Relaxed structures: HfZr

The amount of Sc in HfZr was varied, by putting it in place of one Hf atom in cells of 32, 16 and 8 atoms. In each cell the atoms and the lattice relaxed.

Sc substituting for Hf in HfZr (R-3m), 6.25% Sc, relaxed in PBE (Quantum ESPRESSO):
{"group": "R-3m", "cell": {"a": 12.743, "c": 15.623}, "sites": [["Hf", "9d", 0, 0.5, 0.5], ["Hf", "18g", 0, 0.2518, 0.5], ["Hf", "18h", 0.0834, 0.1667, 0.1667], ["Sc", "3b", 0, 0, 0.5], ["Zr", "3a", 0, 0, 0], ["Zr", "9e", 0, 0.5, 0], ["Zr", "18f", 0, 0.2499, 0], ["Zr", "18h", 0.0837, 0.1673, 0.6676]]}

Sc substituting for Hf in HfZr (R-3m), 12.5% Sc, relaxed in PBE (Quantum ESPRESSO):
{"group": "R-3m", "cell": {"a": 6.375, "c": 31.249}, "sites": [["Hf", "3b", 0, 0, 0.5], ["Hf", "9d", 0, 0.5, 0.5], ["Hf", "9e", 0, 0.5, 0], ["Sc", "3a", 0, 0, 0], ["Zr", "6c", 0, 0, 0.25], ["Zr", "18h", 0.0014, 0.5007, 0.2496]]}

Sc substituting for Hf in HfZr (R-3m), 25% Sc, relaxed in PBE (Quantum ESPRESSO):
{"group": "R-3m", "cell": {"a": 6.379, "c": 15.643}, "sites": [["Hf", "9e", 0, 0.5, 0], ["Sc", "3a", 0, 0, 0], ["Zr", "3b", 0, 0, 0.5], ["Zr", "9d", 0, 0.5, 0.5]]}
